Crystal record: LuGeS (P4/nmm)

LuGeS was derived from YGeS (P4/nmm) by replacing Y by Lu.

Method
PBEsol: plane-wave DFT (our DFT code), gave the structure
HSE06: hybrid DFT (our DFT code), relaxed for itself
MACE-MPA-0: machine-learned potential, relaxed for itself
r2SCAN: meta-GGA DFT (our DFT code), relaxed for itself

Computing times, on virtual CPUs of a shared Intel Xeon server
Method | k-points | One run
PBEsol (our DFT code) | 9×9×4 | 50 s on 1 CPU
r2SCAN (our DFT code) | 9×9×4 | 31 s on 1 CPU
HSEsol (VASP) | 5×5×2 | not given
HSE06 (our DFT code) | 7×7×3 | 3.8 min on 2 CPUs
MACE-MPA-0 | n/a | under 1 s on 1 CPU
One run is the wall time to compute the 6-atom cell from scratch, at fixed geometry with those k-points, plus any analysis of its bands, orbitals and charges, which differs between methods.

The formation energy's elemental references include the S8 molecule. HSE06 tends to make a metal's bands too wide and its moments too large, so a GGA is often nearer to measurement. The density of states is a broadened average over interpolated bands, and can be 20% or more from the value at the Fermi level itself.

Properties
Formation energy (eV/atom): PBEsol gives −1.355, HSE06 gives −1.392, MACE-MPA-0 gives −1.293, r2SCAN gives −1.450
Volume per atom (Å³): PBEsol gives 19.04, HSE06 gives 19.86, MACE-MPA-0 gives 19.36, r2SCAN gives 19.68
Bulk modulus (GPa): PBEsol gives 92, MACE-MPA-0 gives 91, r2SCAN gives 91
Density of states at E_F (states/eV per atom): PBEsol gives 0.30, HSE06 gives 0.25, r2SCAN gives 0.29
Shear modulus (GPa): PBEsol gives 61, MACE-MPA-0 gives 55, r2SCAN gives 61
Debye temperature from elasticity (K): PBEsol gives 339, MACE-MPA-0 gives 323, r2SCAN gives 339

It has no band gap in PBEsol, and the states at the Fermi level are mainly Ge p and Lu d. It has none in HSE06 either.

Stability
At 0 K, PBEsol finds no imaginary vibration at the zone centre, though HSE06 finds it unstable, with imaginary vibration at the zone centre (down to 60i cm⁻¹).

Structure
The crystal is tetragonal (P4/nmm). Its primitive cell in POSCAR format:
LuGeS
1.0
3.6697 0 0
0 3.6697 0
0 0 8.485
S Ge Lu
2 2 2
Direct
0.5 0 0.6218
0 0.5 0.3782
0 0 0
0.5 0.5 0
0.5 0 0.2959
0 0.5 0.7041